Relaxed structures: Pb3SnSSe3

In Pb3SnSSe3, one Se atom in 12 (site 2 of 3) was replaced by P, Cl or As. All runs used one cell of 32 atoms, in which the atoms and the lattice relaxed.

Pb3SnSSe3 (Pmm2), relaxed in r2SCAN (our DFT code):
{"group": "Pmm2", "cell": {"a": 4.296, "b": 6.097, "c": 8.762}, "sites": [["Pb", "1b", 0, 0.5, 0.9742], ["Pb", "1c", 0.5, 0, 0.2447], ["Pb", "1c", 0.5, 0, 0.7431], ["S", "1d", 0.5, 0.5, 0.7628], ["Se", "1a", 0, 0, 0.0056], ["Se", "1a", 0, 0, 0.5057], ["Se", "1d", 0.5, 0.5, 0.2735], ["Sn", "1b", 0, 0.5, 0.4904]]}

Pb3SnSSe3 (Pmm2), relaxed in PBEsol (our DFT code):
{"group": "Pmm2", "cell": {"a": 4.248, "b": 6.008, "c": 8.541}, "sites": [["Pb", "1a", 0, 0, 0.9828], ["Pb", "1d", 0.5, 0.5, 0.2474], ["Pb", "1d", 0.5, 0.5, 0.7463], ["S", "1c", 0.5, 0, 0.7514], ["Se", "1b", 0, 0.5, 0.003], ["Se", "1b", 0, 0.5, 0.504], ["Se", "1c", 0.5, 0, 0.2654], ["Sn", "1a", 0, 0, 0.4997]]}

Pb3SnSSe3 (Pmm2), relaxed in BEEF-vdW (VASP):
{"group": "Pmm2", "cell": {"a": 4.363, "b": 6.195, "c": 8.92}, "sites": [["Pb", "1a", 0, 0, 0.9736], ["Pb", "1d", 0.5, 0.5, 0.2435], ["Pb", "1d", 0.5, 0.5, 0.7423], ["S", "1c", 0.5, 0, 0.7637], ["Se", "1b", 0, 0.5, 0.0071], ["Se", "1b", 0, 0.5, 0.5076], ["Se", "1c", 0.5, 0, 0.2726], ["Sn", "1a", 0, 0, 0.4896]]}

Pb3SnSSe3 (Pmm2), relaxed in r2SCAN+rVV10 (our DFT code):
{"group": "Pmm2", "cell": {"a": 4.275, "b": 6.061, "c": 8.665}, "sites": [["Pb", "1a", 0, 0, 0.977], ["Pb", "1d", 0.5, 0.5, 0.2463], ["Pb", "1d", 0.5, 0.5, 0.7448], ["S", "1c", 0.5, 0, 0.7596], ["Se", "1b", 0, 0.5, 0.0042], ["Se", "1b", 0, 0.5, 0.5045], ["Se", "1c", 0.5, 0, 0.2706], ["Sn", "1a", 0, 0, 0.493]]}

Pb3SnSSe3 (Pmm2), relaxed in LDA (CP2K):
{"group": "Pmm2", "cell": {"a": 4.181, "b": 5.923, "c": 8.42}, "sites": [["Pb", "1a", 0, 0, 0.9822], ["Pb", "1d", 0.5, 0.5, 0.2463], ["Pb", "1d", 0.5, 0.5, 0.7462], ["S", "1c", 0.5, 0, 0.753], ["Se", "1b", 0, 0.5, 0.0046], ["Se", "1b", 0, 0.5, 0.5055], ["Se", "1c", 0.5, 0, 0.2638], ["Sn", "1a", 0, 0, 0.4985]]}

P substituting for Se (site 2 of 3) in Pb3SnSSe3 (Pmm2), 1 in 12, relaxed in r2SCAN (our DFT code) (doubtful: the cells may differ in a second way, such as a distortion that only some of them made, so their differences needn't come from the stated change):
{"group": "Fmm2", "cell": {"a": 12.121, "b": 17.328, "c": 17.16}, "sites": [["P", "4a", 0, 0, 0.5005], ["Pb", "8b", 0.25, 0.25, 0.2439], ["Pb", "8c", 0, 0.1198, 0.6197], ["Pb", "8c", 0, 0.1215, 0.3794], ["Pb", "8c", 0, 0.1246, 0.1243], ["Pb", "8c", 0, 0.1254, 0.8758], ["Pb", "8d", 0.25, 0, 0.2509], ["S", "16e", 0.2498, 0.1348, 0.6214], ["Se", "4a", 0, 0, 0.0012], ["Se", "4a", 0, 0, 0.2494], ["Se", "4a", 0, 0, 0.7497], ["Se", "8c", 0, 0.2497, 0.2512], ["Se", "8c", 0, 0.2499, 0.0009], ["Se", "16e", 0.2496, 0.1179, 0.3761], ["Sn", "8b", 0.25, 0.25, 0.0158], ["Sn", "8d", 0.2368, 0, 0.4926]]}

P substituting for Se (site 2 of 3) in Pb3SnSSe3 (Pmm2), 1 in 12, relaxed in PBEsol (our DFT code):
{"group": "Fmm2", "cell": {"a": 11.976, "b": 16.915, "c": 16.953}, "sites": [["P", "4a", 0, 0, 0.0011], ["Pb", "8b", 0.25, 0.25, 0.2467], ["Pb", "8c", 0, 0.1201, 0.8804], ["Pb", "8c", 0, 0.1209, 0.1207], ["Pb", "8c", 0, 0.1247, 0.6243], ["Pb", "8c", 0, 0.1249, 0.3756], ["Pb", "8d", 0.25, 0, 0.7475], ["S", "16e", 0.2498, 0.1259, 0.1198], ["Se", "4a", 0, 0, 0.2501], ["Se", "4a", 0, 0, 0.5004], ["Se", "4a", 0, 0, 0.7497], ["Se", "8c", 0, 0.2497, 0.7501], ["Se", "8c", 0, 0.2499, 0.5004], ["Se", "16e", 0.2498, 0.1247, 0.8771], ["Sn", "8b", 0.25, 0.25, 0.0059], ["Sn", "8d", 0.2383, 0, 0.0038]]}

P substituting for Se (site 2 of 3) in Pb3SnSSe3 (Pmm2), 1 in 12, relaxed in BEEF-vdW (VASP) (doubtful: the cells may differ in a second way, such as a distortion that only some of them made, so their differences needn't come from the stated change):
{"group": "Fmm2", "cell": {"a": 12.312, "b": 17.607, "c": 17.461}, "sites": [["P", "4a", 0, 0, 0.5006], ["Pb", "8b", 0.25, 0.25, 0.2431], ["Pb", "8c", 0, 0.1196, 0.6197], ["Pb", "8c", 0, 0.1216, 0.3794], ["Pb", "8c", 0, 0.1245, 0.1243], ["Pb", "8c", 0, 0.1258, 0.8756], ["Pb", "8d", 0.2499, 0, 0.2515], ["S", "16e", 0.2498, 0.1345, 0.6217], ["Se", "4a", 0, 0, 0.0014], ["Se", "4a", 0, 0, 0.2492], ["Se", "4a", 0, 0, 0.7493], ["Se", "8c", 0, 0.2497, 0.0007], ["Se", "8c", 0, 0.2498, 0.2511], ["Se", "16e", 0.2496, 0.118, 0.376], ["Sn", "8b", 0.25, 0.25, 0.0166], ["Sn", "8d", 0.2362, 0, 0.4923]]}

P substituting for Se (site 2 of 3) in Pb3SnSSe3 (Pmm2), 1 in 12, relaxed in r2SCAN+rVV10 (our DFT code) (doubtful: the cells may differ in a second way, such as a distortion that only some of them made, so their differences needn't come from the stated change):
{"group": "Fmm2", "cell": {"a": 12.052, "b": 17.059, "c": 17.065}, "sites": [["P", "4a", 0, 0, 0.499], ["Pb", "8b", 0.25, 0.25, 0.253], ["Pb", "8c", 0, 0.1206, 0.6198], ["Pb", "8c", 0, 0.1206, 0.3795], ["Pb", "8c", 0, 0.1246, 0.8757], ["Pb", "8c", 0, 0.125, 0.124], ["Pb", "8d", 0.25, 0, 0.7498], ["S", "16e", 0.2497, 0.1298, 0.3811], ["Se", "4a", 0, 0, 0.2503], ["Se", "4a", 0, 0, 0.7508], ["Se", "4a", 0, 0, 0.9993], ["Se", "8c", 0, 0.2498, 0.7496], ["Se", "8c", 0, 0.2499, 0.9996], ["Se", "16e", 0.2497, 0.1218, 0.6244], ["Sn", "8b", 0.25, 0.25, 0.4886], ["Sn", "8d", 0.2375, 0, 0.4999]]}

P substituting for Se (site 2 of 3) in Pb3SnSSe3 (Pmm2), 1 in 12, relaxed in LDA (CP2K):
{"group": "Fmm2", "cell": {"a": 11.802, "b": 16.676, "c": 16.708}, "sites": [["P", "4a", 0, 0, 0.0008], ["Pb", "8b", 0.25, 0.25, 0.2473], ["Pb", "8c", 0, 0.12, 0.8804], ["Pb", "8c", 0, 0.1209, 0.1209], ["Pb", "8c", 0, 0.1248, 0.6248], ["Pb", "8c", 0, 0.125, 0.3754], ["Pb", "8d", 0.25, 0, 0.7485], ["S", "16e", 0.2498, 0.1259, 0.1201], ["Se", "4a", 0, 0, 0.2498], ["Se", "4a", 0, 0, 0.5002], ["Se", "4a", 0, 0, 0.7494], ["Se", "8c", 0, 0.2498, 0.7497], ["Se", "8c", 0, 0.2499, 0.5001], ["Se", "16e", 0.2499, 0.1246, 0.876], ["Sn", "8b", 0.25, 0.25, 0.0064], ["Sn", "8d", 0.2392, 0, 0.004]]}

Cl substituting for Se (site 2 of 3) in Pb3SnSSe3 (Pmm2), 1 in 12, relaxed in r2SCAN (our DFT code) (doubtful: the cells may differ in a second way, such as a distortion that only some of them made, so their differences needn't come from the stated change):
{"group": "Fmm2", "cell": {"a": 12.23, "b": 17.456, "c": 17.279}, "sites": [["Cl", "4a", 0, 0, 0.4997], ["Pb", "8b", 0.25, 0.25, 0.2426], ["Pb", "8c", 0, 0.1246, 0.1248], ["Pb", "8c", 0, 0.1273, 0.8749], ["Pb", "8c", 0, 0.128, 0.6278], ["Pb", "8c", 0, 0.1289, 0.3732], ["Pb", "8d", 0.2499, 0, 0.7478], ["S", "16e", 0.2499, 0.1362, 0.6255], ["Se", "4a", 0, 0, 0.2488], ["Se", "4a", 0, 0, 0.7474], ["Se", "4a", 0, 0, 0.9995], ["Se", "8c", 0, 0.2499, 0.2501], ["Se", "8c", 0, 0.25, 0.5002], ["Se", "16e", 0.2496, 0.1167, 0.8778], ["Sn", "8b", 0.25, 0.25, 0.0156], ["Sn", "8d", 0.2382, 0, 0.9887]]}

Cl substituting for Se (site 2 of 3) in Pb3SnSSe3 (Pmm2), 1 in 12, relaxed in PBEsol (our DFT code):
{"group": "Fmm2", "cell": {"a": 12.071, "b": 17.04, "c": 17.064}, "sites": [["Cl", "4a", 0, 0, 0.9999], ["Pb", "8b", 0.25, 0.25, 0.2432], ["Pb", "8c", 0, 0.1253, 0.6248], ["Pb", "8c", 0, 0.1255, 0.375], ["Pb", "8c", 0, 0.1274, 0.1267], ["Pb", "8c", 0, 0.128, 0.8727], ["Pb", "8d", 0.25, 0, 0.7451], ["S", "16e", 0.2499, 0.1269, 0.6237], ["Se", "4a", 0, 0, 0.2496], ["Se", "4a", 0, 0, 0.5007], ["Se", "4a", 0, 0, 0.7502], ["Se", "8c", 0, 0.2495, 0.2498], ["Se", "8c", 0, 0.2497, 0.0006], ["Se", "16e", 0.2499, 0.1235, 0.38], ["Sn", "8b", 0.25, 0.25, 0.0048], ["Sn", "8d", 0.2403, 0, 0.4998]]}

Cl substituting for Se (site 2 of 3) in Pb3SnSSe3 (Pmm2), 1 in 12, relaxed in BEEF-vdW (VASP) (doubtful: the cells may differ in a second way, such as a distortion that only some of them made, so their differences needn't come from the stated change):
{"group": "Fmm2", "cell": {"a": 12.421, "b": 17.633, "c": 17.6}, "sites": [["Cl", "4a", 0, 0, 0.5005], ["Pb", "8b", 0.25, 0.25, 0.241], ["Pb", "8c", 0, 0.1246, 0.1248], ["Pb", "8c", 0, 0.127, 0.8749], ["Pb", "8c", 0, 0.1279, 0.6279], ["Pb", "8c", 0, 0.1288, 0.3729], ["Pb", "8d", 0.2499, 0, 0.7465], ["S", "16e", 0.2497, 0.1335, 0.626], ["Se", "4a", 0, 0, 0], ["Se", "4a", 0, 0, 0.2492], ["Se", "4a", 0, 0, 0.7481], ["Se", "8c", 0, 0.2497, 0.5004], ["Se", "8c", 0, 0.2499, 0.2502], ["Se", "16e", 0.2497, 0.1189, 0.8789], ["Sn", "8b", 0.25, 0.25, 0.013], ["Sn", "8d", 0.2388, 0, 0.9898]]}

Cl substituting for Se (site 2 of 3) in Pb3SnSSe3 (Pmm2), 1 in 12, relaxed in r2SCAN+rVV10 (our DFT code) (doubtful: the cells may differ in a second way, such as a distortion that only some of them made, so their differences needn't come from the stated change):
{"group": "Fmm2", "cell": {"a": 12.166, "b": 17.364, "c": 17.102}, "sites": [["Cl", "4a", 0, 0, 0.4996], ["Pb", "8b", 0.25, 0.25, 0.2438], ["Pb", "8c", 0, 0.125, 0.1248], ["Pb", "8c", 0, 0.1265, 0.8747], ["Pb", "8c", 0, 0.1279, 0.627], ["Pb", "8c", 0, 0.1285, 0.3731], ["Pb", "8d", 0.2499, 0, 0.7478], ["S", "16e", 0.25, 0.1347, 0.6242], ["Se", "4a", 0, 0, 0], ["Se", "4a", 0, 0, 0.2495], ["Se", "4a", 0, 0, 0.7481], ["Se", "8c", 0, 0.2498, 0.75], ["Se", "8c", 0, 0.25, 0.0004], ["Se", "16e", 0.2497, 0.1176, 0.8777], ["Sn", "8b", 0.25, 0.25, 0.0136], ["Sn", "8d", 0.2389, 0, 0.9923]]}

Cl substituting for Se (site 2 of 3) in Pb3SnSSe3 (Pmm2), 1 in 12, relaxed in HSE06 (our DFT code) (doubtful: the cells may differ in a second way, such as a distortion that only some of them made, so their differences needn't come from the stated change):
{"group": "Fmm2", "cell": {"a": 12.216, "b": 17.7, "c": 17.08}, "sites": [["Cl", "4a", 0, 0, 0.4983], ["Pb", "8b", 0.25, 0.25, 0.2431], ["Pb", "8c", 0, 0.1252, 0.8748], ["Pb", "8c", 0, 0.1265, 0.1247], ["Pb", "8c", 0, 0.1274, 0.3725], ["Pb", "8c", 0, 0.1295, 0.6272], ["Pb", "8d", 0.2497, 0, 0.7493], ["S", "16e", 0.2499, 0.1396, 0.6245], ["Se", "4a", 0, 0, 0], ["Se", "4a", 0, 0, 0.2504], ["Se", "4a", 0, 0, 0.7482], ["Se", "8c", 0, 0.2495, 0.0014], ["Se", "8c", 0, 0.2496, 0.7503], ["Se", "16e", 0.2497, 0.1136, 0.8767], ["Sn", "8b", 0.25, 0.25, 0.0155], ["Sn", "8d", 0.2393, 0, 0.9903]]}

Cl substituting for Se (site 2 of 3) in Pb3SnSSe3 (Pmm2), 1 in 12, relaxed in LDA (CP2K):
{"group": "Fmm2", "cell": {"a": 11.9, "b": 16.788, "c": 16.826}, "sites": [["Cl", "4a", 0, 0, 0.9991], ["Pb", "8b", 0.25, 0.25, 0.2499], ["Pb", "8c", 0, 0.1249, 0.3751], ["Pb", "8c", 0, 0.1256, 0.6251], ["Pb", "8c", 0, 0.1272, 0.1268], ["Pb", "8c", 0, 0.128, 0.8721], ["Pb", "8d", 0.25, 0, 0.7479], ["S", "16e", 0.2497, 0.1237, 0.6202], ["Se", "4a", 0, 0, 0.2492], ["Se", "4a", 0, 0, 0.5003], ["Se", "4a", 0, 0, 0.7497], ["Se", "8c", 0, 0.2493, 0.249], ["Se", "8c", 0, 0.2498, 0], ["Se", "16e", 0.2499, 0.1257, 0.8759], ["Sn", "8b", 0.25, 0.25, 0.0047], ["Sn", "8d", 0.2417, 0, 0.508]]}

As substituting for Se (site 2 of 3) in Pb3SnSSe3 (Pmm2), 1 in 12, relaxed in r2SCAN (our DFT code) (doubtful: the cells may differ in a second way, such as a distortion that only some of them made, so their differences needn't come from the stated change):
{"group": "Fmm2", "cell": {"a": 12.12, "b": 17.517, "c": 17.182}, "sites": [["As", "4a", 0, 0, 0.5006], ["Pb", "8b", 0.25, 0.25, 0.2497], ["Pb", "8c", 0, 0.1206, 0.3787], ["Pb", "8c", 0, 0.1226, 0.6222], ["Pb", "8c", 0, 0.1248, 0.8748], ["Pb", "8c", 0, 0.1252, 0.1245], ["Pb", "8d", 0.25, 0, 0.243], ["S", "16e", 0.2499, 0.1124, 0.1238], ["Se", "4a", 0, 0, 0.0007], ["Se", "4a", 0, 0, 0.2499], ["Se", "4a", 0, 0, 0.7501], ["Se", "8c", 0, 0.2493, 0.9999], ["Se", "8c", 0, 0.2498, 0.7493], ["Se", "16e", 0.2499, 0.1339, 0.3768], ["Sn", "8b", 0.25, 0.25, 0.4885], ["Sn", "8d", 0.2422, 0, 0.5174]]}

As substituting for Se (site 2 of 3) in Pb3SnSSe3 (Pmm2), 1 in 12, relaxed in PBEsol (our DFT code):
{"group": "Fmm2", "cell": {"a": 11.993, "b": 16.947, "c": 16.973}, "sites": [["As", "4a", 0, 0, 0.0007], ["Pb", "8b", 0.25, 0.25, 0.2456], ["Pb", "8c", 0, 0.122, 0.8783], ["Pb", "8c", 0, 0.1224, 0.1222], ["Pb", "8c", 0, 0.1248, 0.6244], ["Pb", "8c", 0, 0.1248, 0.3756], ["Pb", "8d", 0.2499, 0, 0.7445], ["S", "16e", 0.2499, 0.1243, 0.622], ["Se", "4a", 0, 0, 0.2507], ["Se", "4a", 0, 0, 0.5005], ["Se", "4a", 0, 0, 0.7498], ["Se", "8c", 0, 0.2497, 0.7502], ["Se", "8c", 0, 0.2498, 0.5008], ["Se", "16e", 0.2499, 0.126, 0.3786], ["Sn", "8b", 0.25, 0.25, 0.0019], ["Sn", "8d", 0.2426, 0, 0.0042]]}

As substituting for Se (site 2 of 3) in Pb3SnSSe3 (Pmm2), 1 in 12, relaxed in BEEF-vdW (VASP) (doubtful: the cells may differ in a second way, such as a distortion that only some of them made, so their differences needn't come from the stated change):
{"group": "Fmm2", "cell": {"a": 12.287, "b": 17.809, "c": 17.608}, "sites": [["As", "4a", 0, 0, 0.5001], ["Pb", "8b", 0.25, 0.25, 0.2524], ["Pb", "8c", 0, 0.1203, 0.3786], ["Pb", "8c", 0, 0.1238, 0.6226], ["Pb", "8c", 0, 0.1245, 0.8748], ["Pb", "8c", 0, 0.1271, 0.1261], ["Pb", "8d", 0.25, 0, 0.2432], ["S", "16e", 0.2497, 0.1118, 0.1234], ["Se", "4a", 0, 0, 0.0004], ["Se", "4a", 0, 0, 0.2482], ["Se", "4a", 0, 0, 0.7495], ["Se", "8c", 0, 0.2495, 0.9989], ["Se", "8c", 0, 0.2497, 0.7481], ["Se", "16e", 0.25, 0.134, 0.8752], ["Sn", "8b", 0.25, 0.25, 0.4877], ["Sn", "8d", 0.2438, 0, 0.5214]]}

As substituting for Se (site 2 of 3) in Pb3SnSSe3 (Pmm2), 1 in 12, relaxed in r2SCAN+rVV10 (our DFT code) (doubtful: the cells may differ in a second way, such as a distortion that only some of them made, so their differences needn't come from the stated change):
{"group": "Fmm2", "cell": {"a": 12.053, "b": 17.322, "c": 17.053}, "sites": [["As", "4a", 0, 0, 0.5008], ["Pb", "8b", 0.25, 0.25, 0.2485], ["Pb", "8c", 0, 0.121, 0.3782], ["Pb", "8c", 0, 0.1227, 0.6221], ["Pb", "8c", 0, 0.1247, 0.8748], ["Pb", "8c", 0, 0.1252, 0.1245], ["Pb", "8d", 0.25, 0, 0.2435], ["S", "16e", 0.2498, 0.1147, 0.1232], ["Se", "4a", 0, 0, 0.0009], ["Se", "4a", 0, 0, 0.2499], ["Se", "4a", 0, 0, 0.7502], ["Se", "8c", 0, 0.2494, 0.0002], ["Se", "8c", 0, 0.25, 0.7501], ["Se", "16e", 0.2499, 0.1321, 0.3776], ["Sn", "8b", 0.25, 0.25, 0.4912], ["Sn", "8d", 0.2421, 0, 0.5146]]}

As substituting for Se (site 2 of 3) in Pb3SnSSe3 (Pmm2), 1 in 12, relaxed in HSE06 (our DFT code) (doubtful: the cells may differ in a second way, such as a distortion that only some of them made, so their differences needn't come from the stated change):
{"group": "Fmm2", "cell": {"a": 12.082, "b": 17.525, "c": 17.275}, "sites": [["As", "4a", 0, 0, 0.4989], ["Pb", "8b", 0.25, 0.25, 0.2539], ["Pb", "8c", 0, 0.1216, 0.3782], ["Pb", "8c", 0, 0.1228, 0.6222], ["Pb", "8c", 0, 0.1258, 0.8745], ["Pb", "8c", 0, 0.126, 0.1253], ["Pb", "8d", 0.2499, 0, 0.244], ["S", "16e", 0.2495, 0.1109, 0.1226], ["Se", "4a", 0, 0, 0.2479], ["Se", "4a", 0, 0, 0.749], ["Se", "4a", 0, 0, 0.9998], ["Se", "8c", 0, 0.2495, 0.7477], ["Se", "8c", 0, 0.2496, 0.9984], ["Se", "16e", 0.2499, 0.1342, 0.8762], ["Sn", "8b", 0.25, 0.25, 0.49], ["Sn", "8d", 0.2434, 0, 0.5205]]}

As substituting for Se (site 2 of 3) in Pb3SnSSe3 (Pmm2), 1 in 12, relaxed in LDA (CP2K):
{"group": "Fmm2", "cell": {"a": 11.822, "b": 16.713, "c": 16.726}, "sites": [["As", "4a", 0, 0, 0.0008], ["Pb", "8b", 0.25, 0.25, 0.2462], ["Pb", "8c", 0, 0.1218, 0.8784], ["Pb", "8c", 0, 0.1222, 0.1222], ["Pb", "8c", 0, 0.1249, 0.6248], ["Pb", "8c", 0, 0.125, 0.3753], ["Pb", "8d", 0.25, 0, 0.7469], ["S", "16e", 0.2497, 0.1261, 0.6215], ["Se", "4a", 0, 0, 0.2504], ["Se", "4a", 0, 0, 0.5006], ["Se", "4a", 0, 0, 0.7496], ["Se", "8c", 0, 0.2497, 0.5004], ["Se", "8c", 0, 0.2498, 0.7502], ["Se", "16e", 0.2499, 0.1248, 0.377], ["Sn", "8b", 0.25, 0.25, 0.0049], ["Sn", "8d", 0.2431, 0, 0.003]]}
